Relaxed structures: Pt4GeSi3

A uniaxial stress strained Pt4GeSi3 along [010]. Positive strain is tensile. Indices refer to the conventional cell of the ordered crystal (Pm). The atoms and the rest of the lattice relaxed, so that the only stress is the imposed one.

Pt4GeSi3 (Pm), -1% uniaxial strain along [010], relaxed in PBE (VASP):
{"group": "Pm", "cell": {"a": 5.735, "b": 3.612, "c": 6.071, "beta": 90.18}, "sites": [["Ge", "1b", 0.8175, 0.5, 0.4149], ["Pt", "1a", 0.003, 0, 0.1812], ["Pt", "1a", 0.4876, 0, 0.305], ["Pt", "1b", 0.009, 0.5, 0.8059], ["Pt", "1b", 0.5018, 0.5, 0.7063], ["Si", "1a", 0.1814, 0, 0.5828], ["Si", "1a", 0.6816, 0, 0.9213], ["Si", "1b", 0.3181, 0.5, 0.0826]]}

Pt4GeSi3 (Pm), -0.5% uniaxial strain along [010], relaxed in PBE (VASP):
{"group": "Pm", "cell": {"a": 5.724, "b": 3.63, "c": 6.06, "beta": 90.19}, "sites": [["Ge", "1b", 0.8177, 0.5, 0.414], ["Pt", "1a", 0.0027, 0, 0.1811], ["Pt", "1a", 0.4877, 0, 0.3051], ["Pt", "1b", 0.009, 0.5, 0.806], ["Pt", "1b", 0.5019, 0.5, 0.7062], ["Si", "1a", 0.1813, 0, 0.5836], ["Si", "1a", 0.6814, 0, 0.9204], ["Si", "1b", 0.3182, 0.5, 0.0834]]}

Pt4GeSi3 (Pm), +0.5% uniaxial strain along [010], relaxed in PBE (VASP):
{"group": "Pm", "cell": {"a": 5.702, "b": 3.667, "c": 6.037, "beta": 90.2}, "sites": [["Ge", "1b", 0.8182, 0.5, 0.4123], ["Pt", "1a", 0.0021, 0, 0.181], ["Pt", "1a", 0.4879, 0, 0.3054], ["Pt", "1b", 0.0092, 0.5, 0.8062], ["Pt", "1b", 0.5023, 0.5, 0.706], ["Si", "1a", 0.1811, 0, 0.5853], ["Si", "1a", 0.6808, 0, 0.9186], ["Si", "1b", 0.3185, 0.5, 0.0852]]}

Pt4GeSi3 (Pm), +1% uniaxial strain along [010], relaxed in PBE (VASP):
{"group": "Pm", "cell": {"a": 5.691, "b": 3.685, "c": 6.026, "beta": 90.2}, "sites": [["Ge", "1b", 0.8184, 0.5, 0.4114], ["Pt", "1a", 0.0018, 0, 0.1808], ["Pt", "1a", 0.488, 0, 0.3056], ["Pt", "1b", 0.0093, 0.5, 0.8063], ["Pt", "1b", 0.5025, 0.5, 0.706], ["Si", "1a", 0.181, 0, 0.5861], ["Si", "1a", 0.6805, 0, 0.9177], ["Si", "1b", 0.3186, 0.5, 0.0861]]}

Pt4GeSi3 (Pm), +1% uniaxial strain along [010], other dimensions held, relaxed in PBE (VASP):
{"group": "Pm", "cell": {"a": 5.712, "b": 3.685, "c": 6.048, "beta": 90.2}, "sites": [["Ge", "1b", 0.8178, 0.5, 0.4117], ["Pt", "1a", 0.001, 0, 0.1808], ["Pt", "1a", 0.4868, 0, 0.3052], ["Pt", "1b", 0.0105, 0.5, 0.8057], ["Pt", "1b", 0.5035, 0.5, 0.7069], ["Si", "1a", 0.1814, 0, 0.5857], ["Si", "1a", 0.681, 0, 0.9183], ["Si", "1b", 0.318, 0.5, 0.0856]]}
